Relaxed structures: Ga3AlPSb3

Biaxial strain was applied to Ga3AlPSb3 in the (010) plane. Positive strain is tensile. Indices refer to the conventional cell of the ordered crystal (Cm). The atoms and the rest of the lattice relaxed, so that the only stress is the imposed one.

Ga3AlPSb3 (Cm), relaxed in r2SCAN:
{"group": "Cm", "cell": {"a": 13.988, "b": 4.226, "c": 7.314, "beta": 100.02}, "sites": [["Al", "2a", 0.4956, 0, 0.5223], ["Ga", "2a", 0.2451, 0.5, 0.2491], ["Ga", "2a", 0.2658, 0, 0.7529], ["Ga", "2a", 0.4934, 0.5, 0.9774], ["P", "2a", 0.4383, 0, 0.8137], ["Sb", "2a", 0.1855, 0, 0.0524], ["Sb", "2a", 0.1899, 0.5, 0.5714], ["Sb", "2a", 0.4364, 0.5, 0.3109]]}

Ga3AlPSb3 (Cm), relaxed in PBEsol:
{"group": "Cm", "cell": {"a": 13.939, "b": 4.213, "c": 7.288, "beta": 100.04}, "sites": [["Al", "2a", 0.4954, 0, 0.5226], ["Ga", "2a", 0.2448, 0.5, 0.249], ["Ga", "2a", 0.2661, 0, 0.7527], ["Ga", "2a", 0.4933, 0.5, 0.9769], ["P", "2a", 0.4385, 0, 0.8148], ["Sb", "2a", 0.1855, 0, 0.0518], ["Sb", "2a", 0.1898, 0.5, 0.5717], ["Sb", "2a", 0.4365, 0.5, 0.3104]]}

Ga3AlPSb3 (Cm), relaxed in r2SCAN+D4:
{"group": "Cm", "cell": {"a": 13.931, "b": 4.208, "c": 7.284, "beta": 100.02}, "sites": [["Al", "2a", 0.4956, 0, 0.5223], ["Ga", "2a", 0.2451, 0.5, 0.2491], ["Ga", "2a", 0.2659, 0, 0.753], ["Ga", "2a", 0.4933, 0.5, 0.9773], ["P", "2a", 0.4384, 0, 0.814], ["Sb", "2a", 0.1854, 0, 0.0523], ["Sb", "2a", 0.1899, 0.5, 0.5715], ["Sb", "2a", 0.4365, 0.5, 0.3107]]}

Ga3AlPSb3 (Cm), -2% biaxial strain in the (010) plane, relaxed in r2SCAN:
{"group": "Cm", "cell": {"a": 13.708, "b": 4.278, "c": 7.168, "beta": 100.02}, "sites": [["Al", "2a", 0.005, 0.5, 0.4793], ["Ga", "2a", 0.0074, 0, 0.0245], ["Ga", "2a", 0.2343, 0.5, 0.249], ["Ga", "2a", 0.256, 0, 0.7531], ["P", "2a", 0.0608, 0.5, 0.1841], ["Sb", "2a", 0.0628, 0, 0.6878], ["Sb", "2a", 0.3095, 0, 0.4261], ["Sb", "2a", 0.3142, 0.5, 0.9462]]}

Ga3AlPSb3 (Cm), -2% biaxial strain in the (010) plane, relaxed in PBEsol:
{"group": "Cm", "cell": {"a": 13.66, "b": 4.272, "c": 7.142, "beta": 100.04}, "sites": [["Al", "2a", 0.0053, 0.5, 0.4791], ["Ga", "2a", 0.0078, 0, 0.0256], ["Ga", "2a", 0.2338, 0.5, 0.2494], ["Ga", "2a", 0.2563, 0, 0.7533], ["P", "2a", 0.0603, 0.5, 0.1826], ["Sb", "2a", 0.0627, 0, 0.6881], ["Sb", "2a", 0.3096, 0, 0.4253], ["Sb", "2a", 0.3143, 0.5, 0.9466]]}

Ga3AlPSb3 (Cm), -2% biaxial strain in the (010) plane, relaxed in r2SCAN+D4:
{"group": "Cm", "cell": {"a": 13.653, "b": 4.261, "c": 7.139, "beta": 100.02}, "sites": [["Al", "2a", 0.005, 0.5, 0.4793], ["Ga", "2a", 0.0075, 0, 0.0247], ["Ga", "2a", 0.2342, 0.5, 0.249], ["Ga", "2a", 0.2561, 0, 0.7531], ["P", "2a", 0.0606, 0.5, 0.1837], ["Sb", "2a", 0.0628, 0, 0.6879], ["Sb", "2a", 0.3096, 0, 0.426], ["Sb", "2a", 0.3142, 0.5, 0.9463]]}

Ga3AlPSb3 (Cm), -1% biaxial strain in the (010) plane, relaxed in r2SCAN:
{"group": "Cm", "cell": {"a": 13.848, "b": 4.251, "c": 7.241, "beta": 100.02}, "sites": [["Al", "2a", 0.0046, 0.5, 0.4784], ["Ga", "2a", 0.007, 0, 0.0234], ["Ga", "2a", 0.2342, 0.5, 0.248], ["Ga", "2a", 0.2554, 0, 0.752], ["P", "2a", 0.0613, 0.5, 0.1852], ["Sb", "2a", 0.0632, 0, 0.6885], ["Sb", "2a", 0.3098, 0, 0.4275], ["Sb", "2a", 0.3143, 0.5, 0.947]]}

Ga3AlPSb3 (Cm), -1% biaxial strain in the (010) plane, relaxed in PBEsol:
{"group": "Cm", "cell": {"a": 13.799, "b": 4.24, "c": 7.215, "beta": 100.04}, "sites": [["Al", "2a", 0.0049, 0.5, 0.4782], ["Ga", "2a", 0.0071, 0, 0.0241], ["Ga", "2a", 0.2339, 0.5, 0.2483], ["Ga", "2a", 0.2557, 0, 0.7521], ["P", "2a", 0.0609, 0.5, 0.184], ["Sb", "2a", 0.0632, 0, 0.6889], ["Sb", "2a", 0.3099, 0, 0.4269], ["Sb", "2a", 0.3144, 0.5, 0.9475]]}

Ga3AlPSb3 (Cm), -1% biaxial strain in the (010) plane, relaxed in r2SCAN+D4:
{"group": "Cm", "cell": {"a": 13.792, "b": 4.233, "c": 7.212, "beta": 100.02}, "sites": [["Al", "2a", 0.0047, 0.5, 0.4784], ["Ga", "2a", 0.0071, 0, 0.0236], ["Ga", "2a", 0.2341, 0.5, 0.248], ["Ga", "2a", 0.2555, 0, 0.752], ["P", "2a", 0.0612, 0.5, 0.1849], ["Sb", "2a", 0.0632, 0, 0.6887], ["Sb", "2a", 0.3099, 0, 0.4274], ["Sb", "2a", 0.3144, 0.5, 0.9471]]}

Ga3AlPSb3 (Cm), +1% biaxial strain in the (010) plane, relaxed in r2SCAN:
{"group": "Cm", "cell": {"a": 14.128, "b": 4.204, "c": 7.387, "beta": 100.02}, "sites": [["Al", "2a", 0.4959, 0, 0.5229], ["Ga", "2a", 0.2455, 0.5, 0.25], ["Ga", "2a", 0.2658, 0, 0.7536], ["Ga", "2a", 0.4937, 0.5, 0.9781], ["P", "2a", 0.4379, 0, 0.8127], ["Sb", "2a", 0.1854, 0, 0.0519], ["Sb", "2a", 0.1897, 0.5, 0.5704], ["Sb", "2a", 0.4361, 0.5, 0.3104]]}

Ga3AlPSb3 (Cm), +1% biaxial strain in the (010) plane, relaxed in PBEsol:
{"group": "Cm", "cell": {"a": 14.078, "b": 4.188, "c": 7.361, "beta": 100.04}, "sites": [["Al", "2a", 0.4957, 0, 0.5233], ["Ga", "2a", 0.2454, 0.5, 0.2501], ["Ga", "2a", 0.2662, 0, 0.7537], ["Ga", "2a", 0.4936, 0.5, 0.9775], ["P", "2a", 0.4381, 0, 0.8137], ["Sb", "2a", 0.1853, 0, 0.0512], ["Sb", "2a", 0.1896, 0.5, 0.5706], ["Sb", "2a", 0.4361, 0.5, 0.3098]]}

Ga3AlPSb3 (Cm), +1% biaxial strain in the (010) plane, relaxed in r2SCAN+D4:
{"group": "Cm", "cell": {"a": 14.071, "b": 4.186, "c": 7.358, "beta": 100.02}, "sites": [["Al", "2a", 0.4959, 0, 0.5229], ["Ga", "2a", 0.2455, 0.5, 0.2501], ["Ga", "2a", 0.2659, 0, 0.7538], ["Ga", "2a", 0.4936, 0.5, 0.978], ["P", "2a", 0.438, 0, 0.813], ["Sb", "2a", 0.1853, 0, 0.0517], ["Sb", "2a", 0.1896, 0.5, 0.5705], ["Sb", "2a", 0.4362, 0.5, 0.3101]]}

Ga3AlPSb3 (Cm), +2% biaxial strain in the (010) plane, relaxed in r2SCAN:
{"group": "Cm", "cell": {"a": 14.268, "b": 4.185, "c": 7.46, "beta": 100.02}, "sites": [["Al", "2a", 0.496, 0, 0.5234], ["Ga", "2a", 0.246, 0.5, 0.2509], ["Ga", "2a", 0.2658, 0, 0.7543], ["Ga", "2a", 0.4939, 0.5, 0.9785], ["P", "2a", 0.4376, 0, 0.8119], ["Sb", "2a", 0.1854, 0, 0.0515], ["Sb", "2a", 0.1895, 0.5, 0.5696], ["Sb", "2a", 0.4358, 0.5, 0.31]]}

Ga3AlPSb3 (Cm), +2% biaxial strain in the (010) plane, relaxed in PBEsol:
{"group": "Cm", "cell": {"a": 14.217, "b": 4.167, "c": 7.434, "beta": 100.04}, "sites": [["Al", "2a", 0.4959, 0, 0.5239], ["Ga", "2a", 0.2459, 0.5, 0.251], ["Ga", "2a", 0.2662, 0, 0.7545], ["Ga", "2a", 0.4938, 0.5, 0.9781], ["P", "2a", 0.4377, 0, 0.8128], ["Sb", "2a", 0.1852, 0, 0.0507], ["Sb", "2a", 0.1893, 0.5, 0.5697], ["Sb", "2a", 0.4358, 0.5, 0.3093]]}

Ga3AlPSb3 (Cm), +2% biaxial strain in the (010) plane, relaxed in r2SCAN+D4:
{"group": "Cm", "cell": {"a": 14.21, "b": 4.166, "c": 7.43, "beta": 100.02}, "sites": [["Al", "2a", 0.4961, 0, 0.5235], ["Ga", "2a", 0.246, 0.5, 0.2509], ["Ga", "2a", 0.2659, 0, 0.7544], ["Ga", "2a", 0.4939, 0.5, 0.9785], ["P", "2a", 0.4376, 0, 0.8121], ["Sb", "2a", 0.1852, 0, 0.0513], ["Sb", "2a", 0.1894, 0.5, 0.5696], ["Sb", "2a", 0.4359, 0.5, 0.3097]]}

Ga3AlPSb3 (Cm), +2% biaxial strain in the (010) plane, other dimensions held, relaxed in r2SCAN:
{"group": "Cm", "cell": {"a": 14.268, "b": 4.227, "c": 7.46, "beta": 100.02}, "sites": [["Al", "2a", 0.4959, 0, 0.5229], ["Ga", "2a", 0.2457, 0.5, 0.2503], ["Ga", "2a", 0.2657, 0, 0.7536], ["Ga", "2a", 0.4939, 0.5, 0.9784], ["P", "2a", 0.4376, 0, 0.812], ["Sb", "2a", 0.1856, 0, 0.052], ["Sb", "2a", 0.1897, 0.5, 0.5701], ["Sb", "2a", 0.4359, 0.5, 0.3106]]}

Ga3AlPSb3 (Cm), +2% biaxial strain in the (010) plane, other dimensions held, relaxed in PBEsol:
{"group": "Cm", "cell": {"a": 14.217, "b": 4.213, "c": 7.434, "beta": 100.04}, "sites": [["Al", "2a", 0.4958, 0, 0.5234], ["Ga", "2a", 0.2456, 0.5, 0.2504], ["Ga", "2a", 0.266, 0, 0.7538], ["Ga", "2a", 0.4937, 0.5, 0.9778], ["P", "2a", 0.4378, 0, 0.813], ["Sb", "2a", 0.1855, 0, 0.0513], ["Sb", "2a", 0.1896, 0.5, 0.5703], ["Sb", "2a", 0.436, 0.5, 0.31]]}

Ga3AlPSb3 (Cm), +2% biaxial strain in the (010) plane, other dimensions held, relaxed in r2SCAN+D4:
{"group": "Cm", "cell": {"a": 14.21, "b": 4.208, "c": 7.43, "beta": 100.02}, "sites": [["Al", "2a", 0.4959, 0, 0.523], ["Ga", "2a", 0.2457, 0.5, 0.2503], ["Ga", "2a", 0.2657, 0, 0.7538], ["Ga", "2a", 0.4938, 0.5, 0.9783], ["P", "2a", 0.4377, 0, 0.8123], ["Sb", "2a", 0.1855, 0, 0.0519], ["Sb", "2a", 0.1896, 0.5, 0.5701], ["Sb", "2a", 0.436, 0.5, 0.3104]]}
